Relaxed structures: TaNb5Sb6

In TaNb5Sb6, every Sb atom was replaced by N or Bi. Each began in the structure of TaNb5Sb6, and the atoms and the lattice relaxed within its symmetry.

TaNb5Bi6 (Cm), held on the lattice of TaNb5Sb6, relaxed in r2SCAN (VASP):
{"group": "Cm", "cell": {"a": 12.813, "b": 3.718, "c": 11.194, "beta": 106.95}, "sites": [["Bi", "2a", 0.0805, 0, 0.6937], ["Bi", "2a", 0.0808, 0, 0.3604], ["Bi", "2a", 0.081, 0, 0.0266], ["Bi", "2a", 0.3305, 0.5, 0.7767], ["Bi", "2a", 0.3306, 0.5, 0.4438], ["Bi", "2a", 0.3309, 0.5, 0.1104], ["Nb", "2a", 0.002, 0.5, 0.8342], ["Nb", "2a", 0.0021, 0.5, 0.5005], ["Nb", "2a", 0.2514, 0, 0.5839], ["Nb", "2a", 0.2516, 0, 0.2507], ["Nb", "2a", 0.2519, 0, 0.9172], ["Ta", "2a", 0.0024, 0.5, 0.1672]]}

TaNb5Bi6 (Cm), held on the lattice of TaNb5Sb6, relaxed in LDA (VASP):
{"group": "Cm", "cell": {"a": 12.595, "b": 3.675, "c": 11.066, "beta": 107.05}, "sites": [["Bi", "2a", 0.0802, 0, 0.6935], ["Bi", "2a", 0.0804, 0, 0.3604], ["Bi", "2a", 0.0806, 0, 0.0264], ["Bi", "2a", 0.3302, 0.5, 0.7766], ["Bi", "2a", 0.3302, 0.5, 0.1102], ["Bi", "2a", 0.3302, 0.5, 0.4436], ["Nb", "2a", 0.0024, 0.5, 0.8342], ["Nb", "2a", 0.0025, 0.5, 0.5007], ["Nb", "2a", 0.2519, 0, 0.5841], ["Nb", "2a", 0.252, 0, 0.2509], ["Nb", "2a", 0.2524, 0, 0.9173], ["Ta", "2a", 0.0028, 0.5, 0.1674]]}
